Monoclinic Zr2HfNiSi4 from first principles

Zr2HfNiSi4 was modelled from Zr2TiPtSi4 (Pm; itself made from TiSi by substitution) by replacing Ti by Hf, then replacing Pt by Ni.

The geometry is from r2SCAN (VASP, 450 eV cutoff) under symmetry constraints. Values from PBEsol (VASP) and the machine-learned potential MACE-MPA-0 follow a separate relaxation.

Computing times, on virtual CPUs of a shared Intel Xeon server
Method | k-points | One run
r2SCAN (VASP) | 7×9×5 | not given
r2SCAN (GPAW) | 7×9×5 | 5.6 min on 8 CPUs
PBEsol (VASP) | 7×9×5 | not given
revTPSS (VASP) | 7×9×5 | not given
MACE-MPA-0 | n/a | under 1 s on 1 CPU
One run is the wall time to compute the 8-atom cell from scratch, at fixed geometry with those k-points, plus any analysis of its bands, orbitals and charges, which differs between methods.

The properties listed below are for a state with no moment on Ni. The density of states is a broadened average over interpolated bands, and can be 20% or more from the value at the Fermi level itself. The k-mesh alone can make changes of about 3% in the density of states, so its trend here is hardly resolved.

Formation energy (eV/atom): r2SCAN gives −0.618, PBEsol gives −0.688, MACE-MPA-0 gives −0.635
Volume per atom (Å³): r2SCAN gives 16.36, PBEsol gives 16.00, MACE-MPA-0 gives 16.28
Bulk modulus (GPa): MACE-MPA-0 gives 132
Density of states at E_F (states/eV per atom): r2SCAN gives 0.49, PBEsol gives 0.51

It has no band gap in r2SCAN, and the states at the Fermi level are mainly Zr d and Ni d.

At 0 K, MACE-MPA-0 finds no imaginary vibration in a supercell of 64 atoms.

data_Zr2HfNiSi4
_symmetry_space_group_name_H-M 'Pm'
_symmetry_Int_Tables_number 6
_cell_length_a 5.124
_cell_length_b 3.785
_cell_length_c 6.855
_cell_angle_alpha 90
_cell_angle_beta 100.12
_cell_angle_gamma 90
loop_
_atom_site_label
_atom_site_fract_x
_atom_site_fract_y
_atom_site_fract_z
Si1 0.9192 0.5 0.476
Si2 0.2107 0 0.545
Si3 0.288 0 0.9718
Si4 0.5791 0.5 0.9332
Hf1 0.7227 0 0.6863
Zr1 0.3889 0.5 0.2937
Zr2 0.8542 0 0.1772
Ni1 0.0372 0.5 0.9168